Relaxed structures: Ba2In2O5

One point defect at a time was put into Ba2In2O5: In vacancy; Ba vacancy (site 2 of 2). The perfect cell has 36 atoms. Its lattice was held, and the atoms relaxed.

Ba2In2O5 (C2/c), relaxed in r2SCAN+D3(BJ):
{"group": "C2/c", "cell": {"a": 10.385, "b": 5.963, "c": 10.376, "beta": 113.23}, "sites": [["Ba", "4c", 0.25, 0.25, 0], ["Ba", "4e", 0, 0.2299, 0.25], ["In", "8f", 0.1383, 0.2306, 0.638], ["O", "4a", 0, 0, 0], ["O", "4d", 0.25, 0.25, 0.5], ["O", "4e", 0, 0.2531, 0.75], ["O", "8f", 0.2007, 0.4436, 0.2048]]}

A neutral In vacancy in Ba2In2O5 (C2/c), 36-atom cell, spin-polarized, relaxed in r2SCAN:
35
Lattice="0 -5.9856 0 -5.2063 -2.9928 -0.0226 -2.1462 0 -19.1426" pbc="T T T"
Ba -4.723 -4.311 -18.991
O -6.106 -5.507 -17.028
Ba -3.29 -1.256 -16.905
O -5.582 -2.929 -16.697
O -3.444 -3.901 -16.337
In -5.168 -4.564 -15.392
Ba -6.799 -7.479 -14.58
O -4.332 -6.245 -14.468
O -6.764 -4.192 -14.157
In -3.408 -1.398 -12.97
O -2.982 -3.414 -12.596
O -5.313 -7.616 -11.976
Ba -5.321 -4.561 -11.878
O -2.459 -6.377 -11.381
In -2.016 -4.374 -10.979
O -3.768 -4.297 -9.651
O -1.082 -3.057 -9.618
Ba -3.772 -7.516 -9.44
In -5.432 -4.656 -8.309
O -5.043 -2.815 -7.42
Ba -2.091 -4.455 -7.243
O -2.072 -1.619 -7.163
O -4.346 -5.878 -7.031
In -3.906 -7.691 -6.037
O -3.078 -3.371 -4.997
Ba -5.537 -4.6 -4.944
O -5.4 -7.307 -4.598
In -2.148 -4.407 -3.467
O -1.861 -6.441 -3.159
O -4.03 -4.528 -2.335
Ba -4.111 -7.471 -2.196
O -1.269 -3.321 -1.927
In -0.774 -1.332 -1.554
O -2.33 -7.139 -0.114
O -0.239 -5.966 -0.047

A neutral In vacancy in Ba2In2O5 (C2/c), 36-atom cell, spin-polarized, relaxed in PBEsol:
35
Lattice="0 -5.9384 0 -5.1934 -2.9692 -0.0031 -2.0698 0 -19.023" pbc="T T T"
Ba -4.798 -4.291 -18.781
O -6.129 -5.552 -16.834
Ba -3.204 -1.226 -16.787
O -3.389 -4.013 -16.413
O -5.316 -2.693 -16.436
In -5.148 -4.488 -15.35
Ba -6.731 -7.33 -14.59
O -4.315 -6.045 -14.24
O -1.556 -1.082 -14.098
In -3.329 -1.338 -12.871
O -2.877 -3.367 -12.556
Ba -5.232 -4.482 -11.851
O -5.193 -7.601 -11.838
O -2.348 -6.354 -11.242
In -1.94 -4.334 -10.941
O -3.72 -4.242 -9.596
O -6.209 -6.039 -9.547
Ba -3.738 -7.455 -9.373
In -5.384 -4.612 -8.257
O -5.021 -2.78 -7.345
Ba -2.062 -4.42 -7.226
O -2.035 -1.626 -7.117
O -4.285 -5.825 -6.965
In -3.858 -7.631 -5.961
O -3.038 -3.397 -4.989
Ba -5.482 -4.574 -4.913
O -5.338 -7.249 -4.488
In -2.145 -4.408 -3.426
O -1.891 -6.461 -3.19
O -4.071 -4.595 -2.374
Ba -4.127 -7.4 -2.119
O -1.338 -3.37 -1.81
In -0.805 -1.365 -1.565
O -2.328 -6.978 -0.121
O -0.117 -0.12 -0.041

A neutral In vacancy in Ba2In2O5 (C2/c), 36-atom cell, spin-polarized, relaxed in r2SCAN+D3(BJ):
35
Lattice="0 -5.9631 0 -5.1923 -2.9815 -0.0193 -2.1287 0 -19.0771" pbc="T T T"
Ba -4.704 -4.292 -18.921
O -6.081 -5.503 -16.967
Ba -3.265 -1.245 -16.841
O -5.555 -2.905 -16.635
O -3.419 -3.893 -16.299
In -5.14 -4.541 -15.341
Ba -6.767 -7.446 -14.535
O -4.308 -6.214 -14.412
O -6.743 -4.183 -14.115
In -3.389 -1.399 -12.926
O -2.969 -3.413 -12.56
O -5.289 -7.589 -11.934
Ba -5.296 -4.557 -11.84
O -2.435 -6.366 -11.338
In -2.002 -4.364 -10.941
O -3.75 -4.288 -9.619
O -1.074 -3.05 -9.583
Ba -3.757 -7.485 -9.405
In -5.415 -4.632 -8.281
O -5.021 -2.796 -7.394
Ba -2.079 -4.435 -7.216
O -2.062 -1.596 -7.14
O -4.331 -5.846 -6.998
In -3.889 -7.652 -6.009
O -3.065 -3.348 -4.977
Ba -5.52 -4.574 -4.923
O -5.392 -7.286 -4.578
In -2.143 -4.392 -3.454
O -1.865 -6.425 -3.148
O -4.024 -4.507 -2.33
Ba -4.102 -7.451 -2.182
O -1.265 -3.314 -1.91
In -0.775 -1.328 -1.542
O -2.331 -7.109 -0.107
O -0.234 -5.942 -0.039

A neutral Ba vacancy (site 2 of 2) in Ba2In2O5 (C2/c), 36-atom cell, spin-polarized, relaxed in r2SCAN:
{"group": "C2", "cell": {"a": 10.413, "b": 5.986, "c": 19.263, "beta": 96.65}, "sites": [["Ba", "2b", 0, 0.644, 0.5], ["Ba", "4c", 0.1157, 0.6123, 0.8779], ["Ba", "4c", 0.1289, 0.1219, 0.3744], ["Ba", "4c", 0.2458, 0.1147, 0.7494], ["In", "4c", 0.0529, 0.6464, 0.6951], ["In", "4c", 0.0623, 0.1492, 0.1916], ["In", "4c", 0.1936, 0.1029, 0.5559], ["In", "4c", 0.2148, 0.585, 0.0557], ["O", "2a", 0, 0.6008, 0], ["O", "2b", 0, 0.119, 0.5], ["O", "4c", 0.0157, 0.3234, 0.7263], ["O", "4c", 0.0255, 0.8295, 0.2279], ["O", "4c", 0.1244, 0.1452, 0.8669], ["O", "4c", 0.1271, 0.6384, 0.3756], ["O", "4c", 0.1287, 0.8664, 0.6248], ["O", "4c", 0.1327, 0.4108, 0.1341], ["O", "4c", 0.2143, 0.9116, 0.0234], ["O", "4c", 0.221, 0.4261, 0.5205], ["O", "4c", 0.2457, 0.6109, 0.7516]]}

A neutral Ba vacancy (site 2 of 2) in Ba2In2O5 (C2/c), 36-atom cell, spin-polarized, relaxed in PBEsol:
{"group": "C2", "cell": {"a": 10.387, "b": 5.938, "c": 19.135, "beta": 96.24}, "sites": [["Ba", "2b", 0, 0.6473, 0.5], ["Ba", "4c", 0.1217, 0.6144, 0.8802], ["Ba", "4c", 0.128, 0.122, 0.3758], ["Ba", "4c", 0.2466, 0.6156, 0.2511], ["In", "4c", 0.053, 0.1485, 0.193], ["In", "4c", 0.0591, 0.6446, 0.6955], ["In", "4c", 0.1949, 0.1051, 0.5564], ["In", "4c", 0.2011, 0.5845, 0.0561], ["O", "2a", 0, 0.613, 0], ["O", "2b", 0, 0.1131, 0.5], ["O", "4c", 0.0182, 0.821, 0.2246], ["O", "4c", 0.0244, 0.3132, 0.7217], ["O", "4c", 0.1219, 0.4126, 0.1362], ["O", "4c", 0.1241, 0.6482, 0.3751], ["O", "4c", 0.1366, 0.1507, 0.8657], ["O", "4c", 0.1366, 0.8604, 0.6247], ["O", "4c", 0.2155, 0.9108, 0.0207], ["O", "4c", 0.2175, 0.4314, 0.5211], ["O", "4c", 0.2466, 0.1067, 0.2484]]}

A neutral Ba vacancy (site 2 of 2) in Ba2In2O5 (C2/c), 36-atom cell, spin-polarized, relaxed in r2SCAN+D3(BJ):
{"group": "C2", "cell": {"a": 10.385, "b": 5.963, "c": 19.196, "beta": 96.58}, "sites": [["Ba", "2b", 0, 0.6419, 0.5], ["Ba", "4c", 0.109, 0.6139, 0.8758], ["Ba", "4c", 0.1279, 0.1219, 0.3722], ["Ba", "4c", 0.242, 0.1124, 0.7501], ["In", "4c", 0.0504, 0.6446, 0.6945], ["In", "4c", 0.0672, 0.1469, 0.1895], ["In", "4c", 0.1931, 0.1024, 0.5552], ["In", "4c", 0.2183, 0.5868, 0.0538], ["O", "2a", 0, 0.6063, 0], ["O", "2b", 0, 0.126, 0.5], ["O", "4c", 0.0141, 0.3257, 0.7301], ["O", "4c", 0.0322, 0.8318, 0.2307], ["O", "4c", 0.1183, 0.1289, 0.869], ["O", "4c", 0.1246, 0.8705, 0.6248], ["O", "4c", 0.1269, 0.6249, 0.3765], ["O", "4c", 0.1363, 0.4128, 0.133], ["O", "4c", 0.2166, 0.922, 0.0292], ["O", "4c", 0.2232, 0.4293, 0.5231], ["O", "4c", 0.242, 0.6147, 0.7517]]}
